Relaxed structures: Ti2Nb2Si3Ge

In Ti2Nb2Si3Ge, every Ti atom was replaced by Zr or Ta. Each began in the structure of Ti2Nb2Si3Ge, and the atoms and the lattice relaxed within its symmetry.

Zr2Nb2Si3Ge (Pm), relaxed in PBEsol (VASP):
{"group": "Pm", "cell": {"a": 4.754, "b": 3.68, "c": 7.696, "beta": 90.47}, "sites": [["Ge", "1a", 0.4478, 0, 0.7362], ["Nb", "1a", 0.91, 0, 0.5167], ["Nb", "1b", 0.4023, 0.5, 0.4763], ["Si", "1a", 0.518, 0, 0.2553], ["Si", "1b", 0.0084, 0.5, 0.7442], ["Si", "1b", 0.9302, 0.5, 0.2655], ["Zr", "1a", 0.9396, 0, 0.9926], ["Zr", "1b", 0.4377, 0.5, 0.0132]]}

Zr2Nb2Si3Ge (Pm), held on the lattice of Ti2Nb2Si3Ge, relaxed in PBEsol (VASP):
{"group": "Pm", "cell": {"a": 4.529, "b": 3.568, "c": 7.512, "beta": 90.02}, "sites": [["Ge", "1a", 0.4492, 0, 0.258], ["Nb", "1a", 0.949, 0, 0.4968], ["Nb", "1b", 0.449, 0.5, 0.5098], ["Si", "1a", 0.4495, 0, 0.7429], ["Si", "1b", 0.9493, 0.5, 0.741], ["Si", "1b", 0.9495, 0.5, 0.2582], ["Zr", "1a", 0.9493, 0, 0.0018], ["Zr", "1b", 0.4493, 0.5, 0.9914]]}
